Tm2YFe13B2 (P6/mmm)

The starting structure is that of Y3Co13B2 (P6/mmm), with the Y on one of its sites replaced by Tm, and Co replaced by Fe.

Method
VASP relaxed the atoms and the lattice in PBE, with PBE PAW potentials (B, Fe_pv, Y_sv, Tm_3), a 520 eV cutoff, Gaussian smearing of 0.1 eV and 6×6×3 k-points along the computed cell's own vectors. The spins are collinear and spin–orbit coupling is left out, so no moment has an orbital part. An atom's moment is the part within a sphere round it, so the atoms' moments needn't add up to the cell's. In a test, such moments on V to Ni lay typically 0.2 to 0.4 μB from measured ordered moments. In a test, a search of spin orders like the one below ended with antiparallel spins for three in four known antiferromagnets, and with parallel ones for seven in eight ferromagnets.

Computing times, on virtual CPUs of a shared Intel Xeon server
Method | k-points | Work | Runs | Total CPU time
PBE (VASP) | 6×6×3 | 1 cell of 18 atoms, relaxed | 4 | 7.4 h
A total includes any relaxation, mostly from another method's geometry, and further runs for band edges, spin states, other properties or references, whose cells and meshes can differ.

The 4f electrons of Tm are frozen in the core, as in Tm³⁺, so no computed moment includes theirs. By Hund's rules the free ion has 7 μB, from spin and orbit together, and a crystal's field can lower that. The PBE formation energy is against the pure elements, each relaxed by the same method, and has no fitted corrections. In a test on known compounds, such values lay typically 0.05 eV per atom from measured enthalpies, and over 0.18 in one case of ten. It doesn't show whether the crystal is stable against other compounds.

Structure
The crystal is hexagonal (P6/mmm). Its 18-atom cell in POSCAR format:
Tm2YFe13B2
1.0
5.0062 0 0
-2.5031 4.3355 0
0 0 10.9892
B Fe Y Tm
2 13 1 2
Direct
0.3333 0.6667 0
0.6667 0.3333 0
0 0.5 0.1384
0.5 0 0.1384
0.5 0.5 0.1384
0 0.5 0.8616
0.5 0 0.8616
0.5 0.5 0.8616
0.3333 0.6667 0.3197
0.6667 0.3333 0.3197
0.6667 0.3333 0.6803
0.3333 0.6667 0.6803
0 0.5 0.5
0.5 0 0.5
0.5 0.5 0.5
0 0 0
0 0 0.3248
0 0 0.6752

Spin moments in μB, without the 4f electrons of Tm, in the same order of atoms:
PBE: −0.12 −0.12 1.86 1.86 1.86 1.86 1.86 1.86 2.29 2.29 2.29 2.29 2.16 2.16 2.16 −0.32 −0.44 −0.44

Results
Property | Method and value
Net spin moment of the 18-atom cell, without the 4f electrons of Tm | PBE gives 24.87 μB
Formation energy | PBE gives −0.180 eV/atom
Volume | PBE gives 13.25 Å³ per atom

In PBE the state given has antiparallel spins that don't cancel, and no gap or one of under 0.1 eV. Its spins started with sizes of 3 μB on Fe. The crystal was first relaxed from a start with parallel spins, and two other patterns of signs were then tried at that geometry. The first state is the one given. The nearest other had antiparallel spins that don't cancel, with a net moment of 20.66 μB for this cell, and lay 41 meV per atom of Fe above it. An order that wasn't tried may lie lower. The relaxation kept the symmetry of the atoms and their starting spins. Any distortions of under 0.02 Å were then averaged out.